Tm2Co2Sn (Pbam)

The starting structure is that of Dy2Ni2Sn (P4/mbm), with Dy replaced by Tm, and Ni replaced by Co.

VASP relaxed the atoms and the lattice in PBE, with PBE PAW potentials (Co, Sn_d, Tm_3), a 520 eV cutoff, Gaussian smearing of 0.1 eV and 7×4×2 k-points along the computed cell's own vectors. The spins are collinear and spin–orbit coupling is left out, so no moment has an orbital part. An atom's moment is the part within a sphere round it, so the atoms' moments needn't add up to the cell's. In a test, such moments on V to Ni lay typically 0.2 to 0.4 μB from measured ordered moments. In a test, a search of spin orders like the one below ended with antiparallel spins for three in four known antiferromagnets, and with parallel ones for seven in eight ferromagnets.

Computing times, on virtual CPUs of a shared Intel Xeon server
Method | k-points | Work | Runs | Total CPU time
PBE (VASP) | 7×4×2 | 1 cell of 20 atoms, relaxed | 10 | 10 h
A total includes any relaxation, mostly from another method's geometry, and further runs for band edges, spin states, other properties or references, whose cells and meshes can differ.

The relaxed crystal lies within 0.1 Å of the higher symmetry P4/mbm. In a test of crystals so near a higher symmetry, about one in twenty had stopped over 1 meV per atom short of its minimum. The 4f electrons of Tm are frozen in the core, as in Tm³⁺, so no computed moment includes theirs. By Hund's rules the free ion has 7 μB, from spin and orbit together, and a crystal's field can lower that. The PBE formation energy is against the pure elements, each relaxed by the same method, and has no fitted corrections. In a test on known compounds, such values lay typically 0.05 eV per atom from measured enthalpies, and over 0.18 in one case of ten. It doesn't show whether the crystal is stable against other compounds.

Property | Method and value
Net spin moment of the 20-atom cell, without the 4f electrons of Tm | PBE gives 0.00 μB
Formation energy | PBE gives −0.387 eV/atom
Volume | PBE gives 19.19 Å³ per atom

In PBE the state given has antiparallel spins that cancel, and no gap or one of under 0.1 eV. Its spins started with sizes of 2.5 μB on Co. The cell was doubled to hold this order. The crystal was first relaxed from a start with parallel spins, and two other patterns of signs were then tried at that geometry. The lower lay 19 meV per atom of Co below the first state, so it was relaxed in its turn and is the one given. The first had no atom with a moment of 0.1 μB or more, with a net moment of 0.01 μB for this cell. An order that wasn't tried may lie lower. The relaxation kept the symmetry of the atoms and their starting spins. Any distortions of under 0.02 Å were then averaged out. The crystal started in the space group P4/mbm and ended in Pbam. That change may belong to this one state at 0 K, and need not be seen in a sample.

The crystal is orthorhombic (Pbam). Its 20-atom cell in JSON:
{"lattice_angstrom": [[0.0, 0.0, 3.919], [6.9579, 0.0, 0.0], [0.0, 14.0748, 0.0]], "species": ["Co", "Co", "Co", "Co", "Co", "Co", "Co", "Co", "Sn", "Sn", "Sn", "Sn", "Tm", "Tm", "Tm", "Tm", "Tm", "Tm", "Tm", "Tm"], "fractional": [[0.0, 0.8881, 0.1919], [0.0, 0.1119, 0.3081], [0.0, 0.3881, 0.0581], [0.0, 0.6119, 0.4419], [0.0, 0.8881, 0.6919], [0.0, 0.1119, 0.8081], [0.0, 0.3881, 0.5581], [0.0, 0.6119, 0.9419], [0.0, 0.5, 0.25], [0.0, 0.0, 0.0], [0.0, 0.5, 0.75], [0.0, 0.0, 0.5], [0.5, 0.6788, 0.0897], [0.5, 0.3212, 0.4103], [0.5, 0.1788, 0.1603], [0.5, 0.8212, 0.3397], [0.5, 0.6788, 0.5897], [0.5, 0.3212, 0.9103], [0.5, 0.1788, 0.6603], [0.5, 0.8212, 0.8397]]}

Spin moments in μB, without the 4f electrons of Tm, in the same order of atoms:
PBE: 0.72 0.67 0.72 −0.67 −0.72 −0.67 −0.72 0.67 0.00 0.00 0.00 0.00 −0.11 0.02 −0.11 −0.02 0.11 −0.02 0.11 0.02